Computed properties of Zn3MoO6 (R3)

Zn3MoO6 was modelled from Mg3MoO6 (R3) by replacing Mg by Zn.

Method
Our DFT code relaxed the cell in r2SCAN, with our DFT code's soft PAW datasets, plane waves to 500 eV, Gaussian smearing of 0.02 eV. That geometry also served for the hybrid HSE06 (our DFT code). A copy was also relaxed with PBEsol (our DFT code).

Computing times, on virtual CPUs of a shared AMD EPYC server
Method | k-points | One run
r2SCAN (our DFT code) | 6×6×6 | 49 s on 1 CPU
PBEsol (our DFT code) | 6×6×6 | 28 s on 1 CPU
MS2 (GPAW) | 6×6×6 | not given
OFR2 (VASP) | 6×6×6 | not given
RS-DDH (VASP) | 3×3×3 | not given
HSE06 (our DFT code) | 3×3×3 | 33 s on 1 CPU
RPA@r2SCAN (VASP) | n/a | not given
HSE06+BSE (VASP) | 6×6×6 | not given
One run is the wall time to compute the 10-atom cell from scratch, at fixed geometry with those k-points, plus any analysis of its bands, orbitals and charges, which differs between methods. One run of RS-DDH (VASP) leaves out the run for its permittivity. Semilocal runs correct the energies, forces and stresses of HSE06 (our DFT code) for a coarse k-mesh, and a single run's time leaves them out. The time of a method with +BSE in its name includes its semilocal bands and screening, but not the run whose gap it borrows. The RPA's time for a cell covers about twenty starts of its program, on the primitive cell and several k-meshes, which count as one run.

The HSE06 k-mesh is coarse, which can put its gap about 0.05 eV off.

Structure
The crystal is trigonal (R3). Its primitive cell in JSON:
{"lattice_angstrom": [[2.5917, 1.4963, 4.6346], [-2.5917, 1.4963, 4.6346], [0.0, -2.9926, 4.6346]], "species": ["O", "O", "O", "O", "O", "O", "Zn", "Zn", "Zn", "Mo"], "fractional": [[0.5452, 0.9235, 0.2045], [0.9235, 0.2045, 0.5452], [0.2045, 0.5452, 0.9235], [0.397, 0.0919, 0.6722], [0.0919, 0.6722, 0.397], [0.6722, 0.397, 0.0919], [0.0291, 0.0291, 0.0291], [0.7752, 0.7752, 0.7752], [0.4947, 0.4947, 0.4947], [0.2838, 0.2838, 0.2838]]}

Properties
Method | Band gap (eV) | Formation energy (eV/atom) | Volume per atom (Å³) | Mean static permittivity
r2SCAN | 2.09 | −1.776 | 10.78 | 27.1
HSE06 | 3.23 | n/a | n/a | n/a
PBEsol | 1.79 | −1.627 | 10.70 | 28.8

In r2SCAN the gap is nearly direct; the valence edge is mainly O p; the conduction edge is mainly Mo d. The machine-learned potential PET-OMat-S has no result, as it relaxes the crystal to another structure. Excitons were added by the Bethe-Salpeter equation (HSE06+BSE, in VASP), on r2SCAN bands moved rigidly to the gap of HSE06. In tests, such excitons' binding energies lay 10 to 90% above those of published calculations. The ions are held still. In a polar crystal their screening weakens the real binding, at times severalfold if it is well under 1 eV. The equation's k-mesh and limited bands can put its refractive index 5% off, or 10% near the absorption edge. HSE06's gap is often 1 to 3 eV too narrow in a wide-gap crystal, and about 1 eV in a thin film, which puts the excitons too low by as much, and an index up to 15% too high. In HSE06+BSE, the lowest direct exciton's binding energy is 0.39 eV, the lowest bright exciton's energy is 2.85 eV and the mean refractive index at 589 nm is 2.49. The binding energy counts from the smallest direct gap, and that exciton is bright.

Stability
At 0 K, r2SCAN finds no imaginary vibration at the zone centre. The RPA's numerical error is about 5 meV per atom in a crystal with a clear gap and 15 in one without, or at times three times that, so it doesn't resolve smaller differences. In RPA@r2SCAN (VASP), at the r2SCAN geometry, this crystal's formation energy from the elements is −1.761 eV/atom.